Relaxed structures: CdSn2Te3

In CdSn2Te3, one Sn atom in 10 was replaced by Ge or Bi. All runs used one cell of 30 atoms, in which the atoms and the lattice relaxed.

CdSn2Te3 (I4/mmm), relaxed in HSE06:
{"group": "I4/mmm", "cell": {"a": 4.446, "c": 18.663}, "sites": [["Cd", "2a", 0, 0, 0], ["Sn", "4e", 0, 0, 0.3351], ["Te", "2b", 0, 0, 0.5], ["Te", "4e", 0, 0, 0.1624]]}

Ge substituting for Sn in CdSn2Te3 (I4/mmm), 1 in 10, relaxed in r2SCAN:
{"group": "I4", "cell": {"a": 9.9, "c": 18.67}, "sites": [["Cd", "2a", 0, 0, 0.8049], ["Cd", "8c", 0.0997, 0.2999, 0.3001], ["Ge", "2a", 0, 0, 0.1401], ["Sn", "2a", 0, 0, 0.466], ["Sn", "8c", 0.0978, 0.3019, 0.6351], ["Sn", "8c", 0.0995, 0.2983, 0.9661], ["Te", "2a", 0, 0, 0.2938], ["Te", "2a", 0, 0, 0.6335], ["Te", "2a", 0, 0, 0.9668], ["Te", "8c", 0.0975, 0.2985, 0.7989], ["Te", "8c", 0.0995, 0.3, 0.462], ["Te", "8c", 0.0995, 0.2897, 0.1365]]}

Ge substituting for Sn in CdSn2Te3 (I4/mmm), 1 in 10, relaxed in PBEsol:
{"group": "I4", "cell": {"a": 9.758, "c": 18.436}, "sites": [["Cd", "2a", 0, 0, 0.8032], ["Cd", "8c", 0.0996, 0.2996, 0.2998], ["Ge", "2a", 0, 0, 0.136], ["Sn", "2a", 0, 0, 0.4644], ["Sn", "8c", 0.096, 0.3024, 0.6341], ["Sn", "8c", 0.0996, 0.2988, 0.9666], ["Te", "2a", 0, 0, 0.2945], ["Te", "2a", 0, 0, 0.6342], ["Te", "2a", 0, 0, 0.9695], ["Te", "8c", 0.0978, 0.2987, 0.7997], ["Te", "8c", 0.0996, 0.3, 0.4632], ["Te", "8c", 0.0997, 0.2887, 0.1361]]}

Ge substituting for Sn in CdSn2Te3 (I4/mmm), 1 in 10, relaxed in HSE06:
{"group": "I4", "cell": {"a": 9.891, "c": 18.63}, "sites": [["Cd", "2a", 0, 0, 0.8064], ["Cd", "8c", 0.0997, 0.2998, 0.3002], ["Ge", "2a", 0, 0, 0.1402], ["Sn", "2a", 0, 0, 0.4663], ["Sn", "8c", 0.0978, 0.3017, 0.6353], ["Sn", "8c", 0.0995, 0.2983, 0.9661], ["Te", "2a", 0, 0, 0.293], ["Te", "2a", 0, 0, 0.6327], ["Te", "2a", 0, 0, 0.9674], ["Te", "8c", 0.0962, 0.2976, 0.7986], ["Te", "8c", 0.0994, 0.3, 0.4613], ["Te", "8c", 0.0995, 0.2891, 0.1369]]}

Bi substituting for Sn in CdSn2Te3 (I4/mmm), 1 in 10, relaxed in r2SCAN:
{"group": "I4", "cell": {"a": 9.943, "c": 18.853}, "sites": [["Bi", "2a", 0, 0, 0.1344], ["Cd", "2a", 0, 0, 0.7991], ["Cd", "8c", 0.0995, 0.3017, 0.3007], ["Sn", "2a", 0, 0, 0.4666], ["Sn", "8c", 0.1, 0.3006, 0.9637], ["Sn", "8c", 0.1029, 0.2981, 0.6339], ["Te", "2a", 0, 0, 0.3], ["Te", "2a", 0, 0, 0.6349], ["Te", "2a", 0, 0, 0.964], ["Te", "8c", 0.0997, 0.3, 0.4648], ["Te", "8c", 0.1004, 0.2998, 0.8002], ["Te", "8c", 0.1005, 0.3001, 0.1369]]}

Bi substituting for Sn in CdSn2Te3 (I4/mmm), 1 in 10, relaxed in PBEsol:
{"group": "I4", "cell": {"a": 9.816, "c": 18.607}, "sites": [["Bi", "2a", 0, 0, 0.1337], ["Cd", "2a", 0, 0, 0.7988], ["Cd", "8c", 0.0996, 0.3015, 0.3009], ["Sn", "2a", 0, 0, 0.4669], ["Sn", "8c", 0.0999, 0.3006, 0.9648], ["Sn", "8c", 0.1025, 0.2982, 0.6338], ["Te", "2a", 0, 0, 0.3], ["Te", "2a", 0, 0, 0.635], ["Te", "2a", 0, 0, 0.9633], ["Te", "8c", 0.0997, 0.3, 0.4647], ["Te", "8c", 0.1002, 0.3014, 0.1365], ["Te", "8c", 0.1007, 0.2996, 0.7999]]}

Bi substituting for Sn in CdSn2Te3 (I4/mmm), 1 in 10, relaxed in HSE06:
{"group": "I4", "cell": {"a": 9.924, "c": 18.821}, "sites": [["Bi", "2a", 0, 0, 0.5346], ["Cd", "2a", 0, 0, 0.1992], ["Cd", "8c", 0.0994, 0.3018, 0.7007], ["Sn", "2a", 0, 0, 0.8665], ["Sn", "8c", 0.1001, 0.3005, 0.3637], ["Sn", "8c", 0.103, 0.2981, 0.0338], ["Te", "2a", 0, 0, 0.0346], ["Te", "2a", 0, 0, 0.3647], ["Te", "2a", 0, 0, 0.6995], ["Te", "8c", 0.0996, 0.3, 0.865], ["Te", "8c", 0.1004, 0.2998, 0.2002], ["Te", "8c", 0.1006, 0.2989, 0.5368]]}
